Relaxed structures from a DFT study of interstitial Al in SiO2 (P3221)

They can include metastable forms and reference structures, such as a clean host or a free molecule. Learned potentials proposed many of the starting structures, and made any amorphous part.

A periodic cell (AlO48Si24, charge -1), relaxed in HSE06:
73
Lattice="-4.9196 -8.521 0 -9.8392 0 0 0 0 -10.8317" pbc="T T T"
Si -8.933 -6.331 -10.722
Si -10.887 -2.052 -10.744
Si -5.789 -2.123 -10.549
O -5.958 -0.558 -10.425
O -7.34 -6.324 -10.31
O -9.376 -1.76 -10.258
O -12.161 -5.924 -10.092
O -4.331 -2.471 -9.983
O -4.781 -6.774 -9.777
O -6.972 -2.791 -9.698
O -1.856 -2.568 -9.432
O -9.674 -6.299 -9.252
Si -6.232 -6.455 -9.16
Si -8.382 -2.328 -9.11
Si -11.213 -6.205 -8.805
Si -3.321 -2.47 -8.762
O -8.973 -3.716 -8.555
O -6.092 -5.074 -8.324
O -6.557 -7.704 -8.194
O -11.717 -7.52 -8.068
O -8.222 -1.2 -7.963
O -3.783 -3.73 -7.864
O -3.395 -1.128 -7.862
O -11.182 -4.995 -7.731
Si -9.908 -4.097 -7.315
Si -5.152 -4.332 -7.247
Si -7.503 -8.456 -7.141
Si -7.519 -0.039 -7.103
O -10.402 -2.673 -6.785
O -8.543 -7.399 -6.528
O -5.963 -3.151 -6.519
O -13.524 -7.778 -6.206
O -4.791 -5.423 -6.154
O -9.02 -4.829 -6.184
O -6.41 -0.649 -6.11
O -1.697 -0.516 -5.925
Si -10.898 -1.927 -5.463
Si -8.694 -6.22 -5.45
Si -6.005 -2.014 -5.373
Si -3.946 -6.471 -5.302
O -12.419 -5.664 -4.923
O -2.212 -2.942 -4.921
O -4.567 -1.793 -4.663
O -7.362 -6.051 -4.582
O -9.927 -6.608 -4.507
O -9.632 -1.642 -4.52
O -7.117 -2.436 -4.289
O -4.901 -6.854 -4.053
Si -11.344 -6.243 -3.864
Si -3.297 -2.394 -3.854
O -12.116 -7.603 -3.495
Si -8.498 -2.165 -3.495
Si -6.291 -6.339 -3.413
O -2.287 -1.348 -3.142
O -9.05 -3.562 -2.903
O -3.85 -3.529 -2.868
O -11.032 -5.277 -2.597
O -6.033 -4.962 -2.629
O -6.883 -7.406 -2.374
O -8.247 -1.108 -2.313
Si -12.338 -8.235 -1.999
Si -2.515 -0.325 -1.912
Si -10.032 -4.248 -1.825
Si -4.989 -4.034 -1.837
O -4.074 -0.467 -1.731
O -13.435 -7.315 -1.194
O -5.809 -2.804 -1.199
O -10.959 -3.169 -1.073
Al -10.205 -8.113 -0.882
O -9.115 -4.916 -0.697
O -4.248 -4.855 -0.669
O -1.692 -0.729 -0.568
Si -3.723 -6.232 -0.027

A periodic cell (AlO48Si24, charge -2, net moment 1 μB), relaxed in HSE06:
73
Lattice="-4.9196 -8.521 0 -9.8392 0 0 0 0 -10.8317" pbc="T T T"
Si -1.202 -2.058 -10.747
Si -5.745 -2.122 -10.536
O -5.384 -0.603 -10.35
O -7.2 -6.043 -10.282
O -12.1 -5.921 -10.115
O -9.628 -1.62 -10.109
O -7.185 -2.504 -9.953
O -4.699 -6.674 -9.681
O -4.63 -2.879 -9.647
O -2.046 -2.69 -9.515
O -9.576 -6.396 -9.373
Si -6.165 -6.321 -9.114
Si -8.504 -2.234 -9.125
Si -11.096 -6.302 -8.91
Si -3.411 -2.545 -8.677
O -8.933 -3.693 -8.581
O -11.672 -7.607 -8.174
O -6.596 -7.596 -8.212
O -5.999 -4.993 -8.194
O -3.417 -1.085 -7.97
O -8.261 -1.201 -7.904
O -11.072 -5.13 -7.791
O -3.656 -3.686 -7.551
Si -9.877 -4.149 -7.364
Si -7.537 -8.424 -7.213
Si -5.097 -4.265 -7.083
Si -7.524 -0.004 -7.126
O -10.521 -2.762 -6.9
O -8.581 -7.412 -6.523
O -5.963 -3.064 -6.452
O -13.541 -7.677 -6.303
O -8.992 -4.832 -6.191
O -6.456 -0.574 -6.064
O -1.698 -0.536 -6.044
O -4.825 -5.336 -5.941
Si -10.94 -1.964 -5.579
Si -8.702 -6.231 -5.433
Si -3.943 -6.477 -5.253
Si -6.018 -1.923 -5.309
O -2.264 -2.897 -4.952
O -12.394 -5.765 -4.837
O -9.617 -1.727 -4.712
O -7.339 -6.099 -4.596
O -4.566 -1.692 -4.644
O -9.911 -6.596 -4.456
O -7.117 -2.36 -4.218
O -4.889 -6.958 -4.03
Si -3.286 -2.301 -3.844
Si -11.33 -6.331 -3.747
Si -8.586 -2.175 -3.549
Si -6.264 -6.355 -3.418
O -12.047 -7.703 -3.344
O -2.216 -1.296 -3.151
O -9.094 -3.602 -2.988
O -3.809 -3.48 -2.896
O -5.961 -4.948 -2.696
O -11.09 -5.231 -2.59
O -8.546 -1.092 -2.384
O -6.865 -7.367 -2.335
O -4.191 -0.432 -2.063
Si -12.38 -8.435 -1.866
Si -4.912 -4.051 -1.865
Si -2.62 -0.263 -1.946
Si -10.017 -4.276 -1.838
O -5.683 -2.835 -1.165
O -13.461 -7.433 -1.091
O -10.892 -3.159 -1.07
Al -10.176 -8.119 -0.948
O -9.051 -4.96 -0.773
O -4.146 -4.919 -0.759
O -1.942 -0.782 -0.554
Si -8.743 -6.409 -0.006
Si -3.664 -6.262 -0.017

A periodic cell (AlO48Si24, charge -3), relaxed in HSE06:
73
Lattice="-4.9196 -8.521 0 -9.8392 0 0 0 0 -10.8317" pbc="T T T"
Si -10.844 -2.106 -10.732
Si -5.767 -2.24 -10.486
O -5.67 -0.68 -10.499
O -7.243 -6.033 -10.302
O -12.092 -6.018 -10.198
O -9.364 -1.775 -10.156
O -4.358 -2.774 -9.909
O -4.718 -6.638 -9.684
O -9.527 -6.643 -9.571
O -6.976 -2.675 -9.517
O -1.827 -2.686 -9.44
Si -11.026 -6.476 -9.064
Si -6.198 -6.248 -9.148
Si -8.424 -2.32 -8.968
Si -3.276 -2.499 -8.775
O -9.006 -3.682 -8.358
O -11.629 -7.771 -8.311
O -6.618 -7.481 -8.183
O -5.979 -4.917 -8.214
O -3.387 -1.029 -8.102
O -11.003 -5.336 -7.905
O -8.364 -1.204 -7.802
O -3.649 -3.629 -7.684
Si -7.524 -8.41 -7.259
Si -10.008 -4.27 -7.252
Si -12.461 -8.498 -7.162
Si -5.074 -4.154 -7.125
O -10.876 -3.083 -6.644
O -13.516 -7.504 -6.468
O -8.597 -7.499 -6.471
O -5.844 -2.908 -6.459
O -1.641 -0.592 -6.193
O -9.089 -4.949 -6.104
O -4.778 -5.189 -5.963
O -6.527 -0.489 -6.028
Si -1.308 -2.002 -5.469
Si -8.721 -6.332 -5.364
Si -3.901 -6.37 -5.35
Si -6.034 -1.822 -5.261
O -12.317 -5.701 -4.945
O -9.712 -1.777 -4.779
O -7.351 -6.154 -4.559
O -2.54 -2.549 -4.638
O -9.917 -6.719 -4.368
O -4.738 -1.457 -4.413
O -7.216 -2.38 -4.318
O -4.855 -6.919 -4.173
Si -11.365 -6.32 -3.778
Si -8.676 -2.224 -3.641
Si -6.165 -6.284 -3.455
O -12.237 -7.617 -3.425
Si -3.435 -1.772 -3.391
O -9.14 -3.651 -3.067
O -5.783 -4.793 -2.967
O -2.109 -0.886 -2.974
O -11.159 -5.223 -2.622
O -3.781 -3.151 -2.571
O -8.639 -1.138 -2.472
O -6.597 -7.134 -2.199
O -4.123 -0.662 -2.05
Si -12.499 -8.475 -2.017
Si -9.985 -4.374 -1.888
Si -4.918 -4.004 -1.858
Si -7.486 -8.449 -1.609
Al -10.308 -8.275 -1.142
O -13.49 -7.549 -1.068
O -8.936 -5.188 -1.024
O -10.754 -3.277 -0.992
O -5.945 -3.049 -1.05
O -4.183 -5.018 -0.85
O -1.709 -0.791 -0.441
Si -8.695 -6.671 -0.255
Si -3.69 -6.321 -0.054

A periodic cell (AlO48Si24, charge +2, net moment 1 μB), relaxed in HSE06:
73
Lattice="-4.9196 -8.521 0 -9.8392 0 0 0 0 -10.8317" pbc="T T T"
Si -8.394 -6.359 -10.801
Si -11.111 -2.24 -10.762
Si -13.249 -6.201 -10.716
O -9.627 -1.539 -10.373
O -6.913 -6.103 -10.241
O -4.572 -1.844 -10.16
O -11.812 -5.884 -10.127
O -7.162 -2.252 -9.833
O -9.394 -6.663 -9.58
O -4.456 -6.657 -9.583
O -2.17 -2.425 -9.486
Si -8.564 -2.027 -9.118
Si -5.967 -6.476 -8.994
Si -10.839 -6.398 -8.931
Si -3.662 -2.169 -8.877
O -9.161 -3.379 -8.516
O -6.446 -7.875 -8.354
O -11.427 -7.758 -8.312
O -4.19 -3.478 -8.134
O -8.531 -0.86 -8.04
O -6.036 -5.304 -7.903
O -3.6 -0.923 -7.884
O -10.82 -5.253 -7.806
Si -12.49 -8.343 -7.251
Si -7.519 -8.362 -7.238
Si -9.936 -4.038 -7.239
Si -5.23 -4.164 -7.105
O -8.397 -7.115 -6.735
O -13.424 -7.189 -6.639
O -10.869 -2.917 -6.572
O -6.287 -3.093 -6.514
O -8.927 -4.617 -6.117
O -6.786 -0.561 -6.059
O -1.817 -0.485 -5.986
O -4.393 -4.805 -5.893
Si -8.528 -6.068 -5.525
Si -3.749 -6.186 -5.389
Si -6.283 -1.931 -5.392
Si -1.28 -1.871 -5.377
O -4.789 -1.775 -4.824
O -12.149 -5.86 -4.747
O -7.135 -5.942 -4.732
O -9.74 -1.558 -4.588
O -9.64 -6.622 -4.491
O -4.704 -6.869 -4.269
O -2.316 -2.503 -4.317
O -7.243 -2.272 -4.115
Si -11.04 -6.428 -3.752
Si -3.789 -2.331 -3.699
Si -6.159 -6.586 -3.634
Si -8.712 -2.112 -3.511
O -11.563 -7.849 -3.143
O -6.759 -7.984 -3.046
O -4.283 -3.714 -3.05
O -9.218 -3.439 -2.796
O -10.87 -5.476 -2.468
O -3.748 -1.231 -2.503
O -6.015 -5.577 -2.388
O -8.602 -0.948 -2.256
Si -2.757 -0.144 -1.914
Si -7.253 -0.014 -1.867
Si -5.049 -4.426 -1.828
Si -9.945 -4.402 -1.734
O -8.425 -7.637 -0.967
O -5.952 -3.394 -0.998
O -1.628 -1.007 -0.987
O -6.215 -0.815 -1.004
Al -9.772 -0.106 -0.899
O -13.064 -7.61 -0.811
O -8.833 -5.061 -0.801
O -3.929 -5.04 -0.83
O -10.933 -3.54 -0.791
Si -5.965 -2.103 -0.063

A periodic cell (AlO48Si24, charge +2, net moment 1 μB), relaxed in DD-RSH-CAM:
73
Lattice="-4.9196 -8.521 0 -9.8392 0 0 0 0 -10.8317" pbc="T T T"
Si -6.115 -2.263 -10.701
O -6.956 -6.182 -10.23
O -11.902 -6.13 -10.228
O -9.647 -1.858 -10.21
O -4.793 -1.935 -9.915
O -2.247 -2.486 -9.796
O -4.474 -6.841 -9.713
O -9.429 -6.691 -9.668
O -7.202 -2.74 -9.487
Si -5.878 -6.495 -9.112
Si -10.847 -6.341 -9.058
Si -3.525 -2.081 -8.965
Si -8.626 -1.984 -9.049
O -5.654 -5.021 -8.329
O -8.317 -0.647 -8.324
O -10.759 -4.988 -8.203
O -3.33 -0.742 -8.16
O -11.285 -7.513 -8.082
Al -7.288 -4.093 -8.119
O -6.327 -7.545 -8.036
O -3.791 -3.259 -7.915
O -8.91 -3.142 -7.91
Si -12.347 -8.349 -7.275
Si -7.455 -8.298 -7.182
Si -4.793 -4.196 -7.19
Si -10.074 -4.073 -7.128
O -6.16 -3.341 -6.752
O -8.467 -7.245 -6.573
O -11.075 -3.029 -6.528
O -13.334 -7.441 -6.444
O -6.669 -0.853 -6.324
O -4.174 -5.016 -6.028
O -9.266 -4.85 -6.009
O -1.828 -0.586 -6.011
Si -6.291 -2.161 -5.538
Si -8.706 -6.225 -5.378
Si -3.733 -6.384 -5.285
Si -1.376 -1.954 -5.344
O -4.878 -2.053 -4.856
O -7.328 -5.923 -4.643
O -9.813 -1.772 -4.628
O -12.246 -6.175 -4.455
O -7.401 -2.64 -4.539
O -9.755 -6.85 -4.37
O -4.913 -6.836 -4.35
O -2.431 -2.521 -4.304
Si -8.708 -2.366 -3.653
Si -6.286 -6.554 -3.606
Si -3.858 -2.339 -3.64
Si -11.074 -6.692 -3.499
O -6.828 -7.939 -3.055
O -9.16 -3.745 -3.01
O -4.333 -3.662 -2.907
O -11.425 -8.106 -2.839
O -3.775 -1.159 -2.569
O -8.395 -1.318 -2.501
O -10.846 -5.62 -2.352
O -6.051 -5.54 -2.399
Si -2.726 -0.149 -1.909
Si -9.92 -4.455 -1.802
Si -5.083 -4.459 -1.755
Si -7.486 -0.246 -1.768
O -13.274 -7.62 -1.104
O -10.851 -3.405 -1.061
O -8.441 -7.604 -1.04
O -5.973 -3.463 -0.869
O -1.697 -0.906 -0.949
O -4.018 -5.119 -0.78
O -8.854 -5.04 -0.763
O -6.73 -0.987 -0.552
Si -13.312 -6.423 -0.065
Si -11.052 -2.161 -0.122
Si -8.425 -6.385 -0.03

A periodic cell (AlO48Si24, charge +1), relaxed in DD-RSH-CAM:
73
Lattice="-4.9196 -8.521 0 -9.8392 0 0 0 0 -10.8317" pbc="T T T"
O -7.168 -6.062 -10.248
O -12.002 -6.18 -10.103
O -9.615 -1.911 -10.077
O -4.588 -1.744 -10.133
O -4.686 -6.539 -9.713
O -2.178 -2.577 -9.72
O -7.067 -2.311 -9.728
O -9.553 -6.793 -9.647
Si -8.424 -0.916 -9.625
Si -6.117 -6.299 -9.102
Si -10.957 -6.525 -8.958
Si -3.508 -2.116 -9.022
O -6.067 -4.906 -8.224
O -11.362 -7.843 -8.144
O -6.46 -7.512 -8.144
O -8.752 -3.935 -8.075
O -4.008 -3.355 -8.142
Al -7.432 -2.948 -8.117
O -3.327 -0.881 -8.05
O -10.914 -5.344 -7.896
O -8.128 -1.281 -7.833
Si -5.02 -4.157 -7.268
Si -7.404 -8.372 -7.183
Si -12.351 -8.5 -7.103
Si -9.944 -4.339 -7.131
O -6.152 -3.023 -6.726
O -13.42 -7.466 -6.56
O -10.819 -3.103 -6.625
O -8.408 -7.391 -6.445
O -4.356 -5.016 -6.143
O -1.591 -0.635 -6.122
O -6.596 -0.613 -5.907
O -9.276 -5.002 -5.839
Si -10.969 -2.017 -5.474
Si -3.743 -6.336 -5.435
Si -8.645 -6.339 -5.273
Si -6.138 -2.014 -5.349
O -12.159 -6.043 -4.79
O -4.661 -1.982 -4.827
O -9.57 -1.805 -4.736
O -7.251 -6.029 -4.568
O -2.195 -2.511 -4.392
O -4.778 -6.805 -4.337
O -7.161 -2.596 -4.304
O -9.705 -6.926 -4.247
Si -11.132 -6.545 -3.659
Si -3.591 -2.323 -3.667
Si -8.587 -2.328 -3.598
Si -6.137 -6.537 -3.546
O -11.677 -7.894 -3.027
O -9.083 -3.686 -2.955
O -4.081 -3.66 -2.971
O -6.601 -7.893 -2.868
O -10.993 -5.405 -2.56
O -3.509 -1.175 -2.568
O -8.443 -1.229 -2.452
O -5.894 -5.428 -2.432
Si -10.021 -4.362 -1.854
Si -4.921 -4.343 -1.802
Si -7.532 -0.073 -1.841
Si -2.609 -0.1 -1.8
O -8.488 -7.58 -1.074
O -13.348 -7.5 -1.108
O -10.883 -3.237 -1.138
O -5.824 -3.27 -1.036
O -6.462 -0.76 -0.86
O -9.127 -5.09 -0.766
O -3.916 -4.991 -0.761
O -1.681 -0.783 -0.696
Si -5.946 -2.033 -0.062
Si -8.604 -6.387 -0.027
Si -13.399 -6.346 -0.001
Si -10.992 -2.125 -0.015

A periodic cell (AlO48Si24, net moment 1 μB), relaxed in DD-RSH-CAM:
73
Lattice="-4.9196 -8.521 0 -9.8392 0 0 0 0 -10.8317" pbc="T T T"
Si -8.59 -6.277 -10.815
Si -3.606 -6.234 -10.821
Si -1.374 -2.144 -10.801
O -7.511 -2.253 -10.169
O -7.206 -5.944 -10.103
O -12.079 -6.067 -10.034
O -2.563 -2.651 -9.889
O -9.97 -1.92 -9.851
O -4.957 -1.752 -9.938
O -4.755 -6.586 -9.779
Si -8.683 -0.915 -9.791
O -9.618 -6.757 -9.703
Si -10.998 -6.513 -8.956
Si -6.141 -6.456 -9.037
Si -3.791 -2.263 -8.974
Al -7.523 -2.952 -8.491
O -6.571 -7.857 -8.416
O -11.393 -7.883 -8.244
O -8.833 -3.949 -8.21
O -4.203 -3.565 -8.17
O -8.199 -1.255 -8.063
O -3.45 -1.112 -7.933
O -10.9 -5.413 -7.816
O -6.025 -5.425 -7.827
Si -2.509 -0.027 -7.26
Si -7.414 -0.103 -7.208
Si -9.881 -4.389 -7.137
Si -5.099 -4.339 -7.117
O -13.329 -7.594 -6.52
O -8.322 -7.469 -6.505
O -10.732 -3.186 -6.523
O -6.019 -3.382 -6.218
O -1.53 -0.704 -6.201
O -4.107 -5.086 -6.13
O -6.556 -0.843 -6.102
O -9.094 -5.055 -5.914
Si -10.893 -2.027 -5.454
Si -13.415 -6.407 -5.443
Si -8.492 -6.398 -5.337
Si -6.063 -2.101 -5.266
O -11.968 -6.083 -4.858
O -4.609 -1.803 -4.722
O -9.505 -1.737 -4.718
O -7.084 -6.131 -4.644
O -9.539 -6.922 -4.253
O -4.592 -6.833 -4.289
O -2.124 -2.429 -4.342
O -7.08 -2.405 -4.088
Si -10.977 -6.534 -3.691
Si -5.978 -6.52 -3.564
Si -3.523 -2.203 -3.629
Si -8.551 -2.181 -3.52
O -11.602 -7.853 -3.078
O -9.067 -3.536 -2.881
O -3.964 -3.548 -2.91
O -6.446 -7.819 -2.779
O -10.865 -5.378 -2.598
O -3.445 -1.033 -2.556
O -5.808 -5.319 -2.53
O -8.492 -1.054 -2.388
Si -12.428 -8.432 -1.858
Si -7.467 -8.504 -1.77
Si -10.002 -4.279 -1.829
Si -4.906 -4.22 -1.82
O -13.265 -7.251 -1.206
O -5.857 -3.116 -1.168
O -8.398 -7.419 -1.077
O -10.945 -3.217 -1.117
O -6.407 -0.566 -0.899
O -9.103 -4.972 -0.72
O -4.018 -4.85 -0.668
O -1.733 -0.744 -0.64
Si -6.131 -1.936 -0.152

A periodic cell (AlO48Si24, charge -1), relaxed in DD-RSH-CAM:
73
Lattice="-4.9196 -8.521 0 -9.8392 0 0 0 0 -10.8317" pbc="T T T"
Si -10.893 -2.073 -10.758
Si -8.956 -6.32 -10.703
Si -5.805 -2.171 -10.54
O -5.933 -0.619 -10.462
O -7.399 -6.28 -10.234
O -9.424 -1.779 -10.213
O -12.25 -5.93 -10.004
O -4.4 -2.528 -9.903
O -4.862 -6.759 -9.84
O -7.03 -2.759 -9.724
O -1.913 -2.553 -9.49
O -9.748 -6.238 -9.289
Si -6.252 -6.406 -9.149
Si -8.404 -2.299 -9.096
Si -11.246 -6.178 -8.782
Si -3.329 -2.453 -8.759
O -8.972 -3.656 -8.497
O -6.024 -5.027 -8.357
O -6.57 -7.616 -8.155
O -11.688 -7.49 -8.022
O -8.212 -1.147 -7.998
O -3.336 -1.093 -7.913
O -3.759 -3.669 -7.813
O -11.164 -4.971 -7.736
Si -5.106 -4.33 -7.253
Si -9.891 -4.114 -7.294
Si -7.473 -8.45 -7.148
Si -7.489 -0.037 -7.109
O -10.381 -2.741 -6.692
O -8.505 -7.454 -6.463
O -5.927 -3.214 -6.467
O -13.444 -7.795 -6.165
O -4.735 -5.478 -6.249
O -8.999 -4.908 -6.235
O -6.398 -0.72 -6.174
O -1.659 -0.558 -5.987
Si -8.708 -6.255 -5.442
Si -6.027 -2.046 -5.385
Si -10.922 -1.945 -5.443
Si -3.941 -6.48 -5.326
O -12.461 -5.654 -4.9
O -2.27 -2.901 -4.92
O -9.988 -6.591 -4.571
O -4.631 -1.822 -4.632
O -7.427 -6.068 -4.521
O -9.701 -1.663 -4.464
O -7.185 -2.409 -4.354
O -4.949 -6.845 -4.138
Si -11.357 -6.194 -3.876
Si -3.34 -2.372 -3.855
Si -8.511 -2.135 -3.504
O -12.125 -7.508 -3.434
Si -6.293 -6.347 -3.43
O -2.347 -1.3 -3.195
O -9.012 -3.502 -2.848
O -3.853 -3.474 -2.836
O -10.98 -5.208 -2.67
O -5.966 -4.985 -2.671
O -6.834 -7.417 -2.382
O -8.2 -1.062 -2.375
Si -12.304 -8.22 -1.996
Si -2.479 -0.325 -1.935
Si -10 -4.237 -1.839
Si -4.962 -4.063 -1.844
O -4.008 -0.465 -1.68
O -5.787 -2.889 -1.151
O -13.367 -7.361 -1.121
O -10.915 -3.204 -1.048
Al -10.167 -8.168 -0.869
O -9.12 -4.97 -0.75
O -4.21 -4.912 -0.731
O -1.635 -0.779 -0.646
Si -3.741 -6.254 -0.015

A periodic cell (AlO48Si24, charge +1), relaxed in r2SCAN:
73
Lattice="-4.9196 -8.521 0 -9.8392 0 0 0 0 -10.8317" pbc="T T T"
O -7.124 -5.989 -10.261
O -11.935 -6.206 -10.172
O -4.602 -1.711 -10.112
O -9.625 -2.092 -10.049
O -2.237 -2.728 -9.797
O -4.621 -6.475 -9.655
O -7.086 -2.337 -9.75
O -9.492 -6.804 -9.586
Si -8.483 -0.996 -9.62
Si -6.068 -6.144 -9.084
Si -10.949 -6.574 -8.953
Si -3.452 -2.042 -9.037
O -6.004 -4.633 -8.346
O -3.101 -0.686 -8.275
O -11.364 -7.949 -8.195
O -8.714 -4.118 -8.065
Al -7.39 -3.085 -8.142
O -6.396 -7.198 -7.934
O -10.993 -5.393 -7.856
O -3.894 -3.124 -7.918
O -8.15 -1.398 -7.796
Si -7.365 -8.246 -7.177
Si -4.975 -4.018 -7.211
Si -9.978 -4.37 -7.124
Si -7.472 -0.039 -7.12
O -13.49 -7.484 -6.658
O -10.788 -3.026 -6.724
O -6.19 -2.992 -6.641
O -8.531 -7.414 -6.448
O -4.373 -5.011 -6.15
O -1.585 -0.556 -6.094
O -6.639 -0.555 -5.836
O -9.383 -4.995 -5.747
Si -3.745 -6.366 -5.486
Si -10.923 -1.976 -5.507
Si -6.132 -1.961 -5.276
Si -8.685 -6.351 -5.239
O -12.109 -6.097 -4.897
O -4.6 -1.91 -4.851
O -9.491 -1.778 -4.775
O -7.229 -6.035 -4.615
O -2.126 -2.542 -4.403
O -4.736 -6.837 -4.322
O -7.084 -2.582 -4.155
O -9.672 -6.993 -4.139
Si -11.174 -6.63 -3.677
Si -3.546 -2.351 -3.681
Si -6.13 -6.57 -3.555
Si -8.594 -2.372 -3.568
O -11.805 -7.995 -3.113
O -9.134 -3.792 -3.05
O -4.083 -3.74 -3.078
O -6.599 -7.961 -2.905
O -11.107 -5.499 -2.529
O -3.502 -1.254 -2.501
O -5.932 -5.466 -2.399
O -8.552 -1.323 -2.331
Si -10.084 -4.423 -1.901
Si -4.938 -4.331 -1.84
Si -7.623 -0.096 -1.831
Si -2.589 -0.134 -1.772
O -10.951 -3.243 -1.251
O -8.477 -7.593 -1.055
O -13.445 -7.473 -1.135
O -5.837 -3.193 -1.126
O -9.157 -5.088 -0.773
O -3.908 -4.912 -0.75
O -6.48 -0.664 -0.826
O -1.629 -0.773 -0.639
Si -5.962 -1.99 -0.077
Si -8.584 -6.373 -0.012
Si -13.383 -6.3 -0.02
Si -11 -2.2 -0.037

A periodic cell (AlO48Si24, charge +3), relaxed in DD-RSH-CAM:
73
Lattice="-4.9196 -8.521 0 -9.8392 0 0 0 0 -10.8317" pbc="T T T"
O -12.023 -6.008 -10.169
O -4.682 -1.776 -10.152
O -7.148 -6.002 -10.131
O -9.638 -1.841 -10.14
O -9.551 -6.722 -9.702
O -7.105 -2.506 -9.669
O -2.209 -2.507 -9.744
O -4.623 -6.588 -9.623
Si -10.986 -6.493 -9.081
Si -6.088 -6.489 -9.082
Si -3.602 -2.178 -9.075
Si -8.521 -2.103 -9.093
O -11.469 -7.792 -8.315
O -4.086 -3.509 -8.294
O -6.527 -7.739 -8.244
O -8.81 -3.516 -8.146
O -10.846 -5.307 -7.979
O -8.437 -1.01 -7.966
O -3.457 -1.047 -7.974
O -6.114 -5.187 -7.927
Al -7.452 -4.238 -7.252
Si -12.397 -8.482 -7.234
Si -4.894 -4.25 -7.212
Si -10.028 -4.247 -7.215
Si -2.541 -0.01 -7.212
O -8.412 -7.471 -6.487
O -13.305 -7.437 -6.475
O -6.124 -3.303 -6.535
O -10.843 -3.198 -6.434
O -8.782 -4.967 -6.316
O -6.555 -0.76 -6.199
O -4.133 -4.998 -6.101
O -1.623 -0.709 -6.128
Si -8.506 -6.378 -5.361
Si -6.102 -2.011 -5.371
Si -13.46 -6.334 -5.347
Si -10.99 -2 -5.345
O -7.101 -5.994 -4.755
O -4.634 -1.91 -4.837
O -12.071 -6.002 -4.676
O -9.559 -1.769 -4.716
O -4.69 -6.768 -4.272
O -9.645 -6.633 -4.335
O -7.152 -2.504 -4.314
O -2.198 -2.472 -4.261
Si -11.041 -6.469 -3.553
Si -6.092 -6.496 -3.579
Si -3.632 -2.254 -3.609
Si -8.553 -2.228 -3.565
O -6.652 -7.844 -2.968
O -11.503 -7.835 -2.887
O -9.03 -3.602 -2.933
O -4.15 -3.585 -2.929
O -5.983 -5.363 -2.479
O -8.411 -1.094 -2.473
O -3.58 -1.07 -2.547
O -10.879 -5.364 -2.441
Si -12.435 -8.503 -1.769
Si -5.058 -4.254 -1.804
Si -9.951 -4.248 -1.801
Si -2.632 0 -1.837
O -10.89 -3.136 -1.171
O -13.376 -7.424 -1.063
O -8.436 -7.399 -1.134
O -5.99 -3.162 -1.111
O -9.039 -4.892 -0.658
O -4.122 -4.909 -0.694
O -1.709 -0.674 -0.715
O -6.629 -0.671 -0.633
Si -1.21 -2.03 -0.06
Si -8.558 -6.268 -0.036
Si -3.608 -6.237 -0.007
Si -6.086 -2.023 -0.016

A periodic cell (AlO48Si24, atomic moments summing to 0.4 μB), relaxed in r2SCAN:
73
Lattice="-4.9196 -8.521 0 -9.8392 0 0 0 0 -10.8317" pbc="T T T"
Si -8.647 -6.32 -10.766
Si -1.252 -2.082 -10.77
Si -6.064 -1.853 -10.776
O -7.125 -6.201 -10.226
O -12.039 -6.062 -10.191
O -9.619 -1.728 -10.213
O -4.628 -1.547 -10.011
O -4.645 -6.852 -9.718
O -2.224 -2.496 -9.558
O -7.083 -2.373 -9.63
O -9.567 -6.667 -9.47
Si -6.106 -6.639 -9.062
Si -8.58 -2.232 -9.059
Si -11.079 -6.493 -8.96
Si -3.658 -2.237 -8.877
O -9.043 -3.682 -8.51
O -6.581 -8.02 -8.361
O -4.278 -3.635 -8.408
O -11.599 -7.865 -8.293
O -6.036 -5.507 -7.905
O -8.574 -1.137 -7.867
O -11.06 -5.317 -7.847
O -3.528 -1.203 -7.655
Si -9.992 -4.231 -7.317
Si -5.158 -4.333 -7.244
Si -7.62 -0.035 -7.175
Si -2.572 -0.011 -7.124
O -10.831 -2.967 -6.785
O -8.414 -7.343 -6.566
O -6.141 -3.24 -6.586
O -13.475 -7.443 -6.478
O -4.15 -4.895 -6.112
O -9.084 -4.846 -6.127
O -6.68 -0.721 -6.053
O -1.644 -0.578 -5.919
Si -10.923 -2.035 -5.48
Si -8.525 -6.194 -5.438
Si -3.634 -6.246 -5.391
Si -6.148 -2.109 -5.431
O -4.649 -1.889 -4.872
O -11.996 -6.035 -4.784
O -7.076 -5.933 -4.787
O -9.454 -1.878 -4.836
O -2.169 -2.774 -4.521
O -9.525 -6.694 -4.281
O -4.624 -6.612 -4.175
O -7.066 -2.608 -4.207
Si -3.542 -2.338 -3.803
Si -10.974 -6.503 -3.619
Si -6.089 -6.311 -3.563
Si -8.523 -2.299 -3.576
O -11.434 -7.907 -2.966
O -9.104 -3.619 -2.873
O -3.153 -1.021 -2.894
O -4.039 -3.514 -2.837
O -6.564 -7.56 -2.698
O -6.063 -5.091 -2.524
O -8.318 -1.156 -2.457
Si -1.405 -0.652 -2.541
O -10.944 -5.412 -2.435
Si -12.417 -8.464 -1.814
Si -10.009 -4.308 -1.731
Si -5.065 -4.125 -1.744
O -13.409 -7.31 -1.27
Al -3.795 -0.61 -1.207
O -8.888 -7.45 -1.02
O -11.019 -3.274 -1.012
O -6.008 -3.032 -1.036
O -1.974 -0.827 -0.737
O -9.046 -4.893 -0.583
O -4.198 -4.864 -0.598
O -6.679 -0.472 -0.52
Si -3.654 -6.27 -0.027
